Relaxed structures: GeSi2O6

Biaxial strain was applied to GeSi2O6 in the (001) plane. Positive strain is tensile. Indices refer to the conventional cell of the ordered crystal (C2). On the hexagonal axes of the simpler crystal in which Si and Ge aren't told apart, (001) is of the type {0001}. The atoms and the rest of the lattice relaxed, so that the only stress is the imposed one.

GeSi2O6 (C2), -1.5% biaxial strain in the (001) plane, relaxed in PBEsol (Quantum ESPRESSO):
{"group": "C2", "cell": {"a": 8.53, "b": 4.849, "c": 5.535, "beta": 90.51}, "sites": [["Ge", "2a", 0, 0.5385, 0], ["O", "4c", 0.0589, 0.3334, 0.7582], ["O", "4c", 0.1491, 0.7507, 0.1099], ["O", "4c", 0.2101, 0.917, 0.5619], ["Si", "4c", 0.2287, 0.2296, 0.6626]]}

GeSi2O6 (C2), -4.5% biaxial strain in the (001) plane, relaxed in PBEsol (Quantum ESPRESSO):
{"group": "C2", "cell": {"a": 8.27, "b": 4.701, "c": 5.597, "beta": 90.26}, "sites": [["Ge", "2a", 0, 0.5445, 0], ["O", "4c", 0.051, 0.3367, 0.7531], ["O", "4c", 0.1535, 0.7629, 0.1082], ["O", "4c", 0.2069, 0.9017, 0.5688], ["Si", "4c", 0.2263, 0.2264, 0.6619]]}

GeSi2O6 (C2), -4.5% biaxial strain in the (001) plane, other dimensions held, relaxed in PBEsol (Quantum ESPRESSO):
{"group": "C2", "cell": {"a": 8.27, "b": 4.701, "c": 5.505, "beta": 90.61}, "sites": [["Ge", "2a", 0, 0.5464, 0], ["O", "4c", 0.049, 0.3365, 0.7502], ["O", "4c", 0.155, 0.7656, 0.1043], ["O", "4c", 0.2068, 0.8991, 0.5715], ["Si", "4c", 0.2246, 0.2256, 0.6618]]}
